In3Ga2Sb4As (I-4m2)

This crystal was built from In3Ga2P4As (I-4m2; itself made from InP by substitution) by replacing P by Sb.

Method
Structure relaxed by r2SCAN in the program VASP. Also run on that structure: the hybrid HSE06 (VASP). Relaxed separately: PBEsol (VASP) and the machine-learned potential PET-OMat-S.

Computing times, on virtual CPUs of a shared Intel Xeon server
Method | k-points | One run
r2SCAN (VASP) | 6×6×6 | 3.4 min on 4 CPUs
PBEsol (VASP) | 6×6×6 | 5.7 min on 1 CPU
r2SCAN+D4 (VASP) | 6×6×6 | 17 min on 2 CPUs
MGGAC (VASP) | 6×6×6 | 6.8 min on 2 CPUs
HSE06 (VASP) | 8×8×8 | 3.3 h on 16 CPUs
PET-OMat-S | n/a | under 1 s on 1 CPU
One run is the wall time to compute the 10-atom cell from scratch, at fixed geometry with those k-points, plus any analysis of its bands, orbitals and charges, which differs between methods. HSE06 (VASP) takes its exact exchange from every second k-point along each axis.

Spin-orbit coupling is left out of the properties listed below, though the crystal holds Sb.

Properties
Property | r2SCAN | HSE06 | PBEsol | PET-OMat-S
Band gap (eV) | 0.00 | 0.20 | 0.00 | n/a
Formation energy (eV/atom) | −0.247 | n/a | −0.098 | −0.134
Volume per atom (Å³) | 31.29 | n/a | 30.88 | 32.48
Bulk modulus (GPa) | n/a | n/a | n/a | 41

It has no band gap in r2SCAN. MGGAC in the program VASP disagrees on the band gap, giving 0.78 eV.

Stability
At 0 K, PET-OMat-S finds no imaginary vibration in a supercell of 40 atoms.

Structure
The crystal is tetragonal, I-4m2 (No. 119), with a = 4.454 Å, c = 31.549 Å. Its sites are Sb 4f (1/2, 0, 0.1486), 4f (0, 1/2, 0.0542); Ga 4e (0, 0, 0.3986); As 2c (0, 1/2, 1/4); In 2a (0, 0, 0), 4e (0, 0, 0.2029). Ga has 4 Sb at 2.68 Å.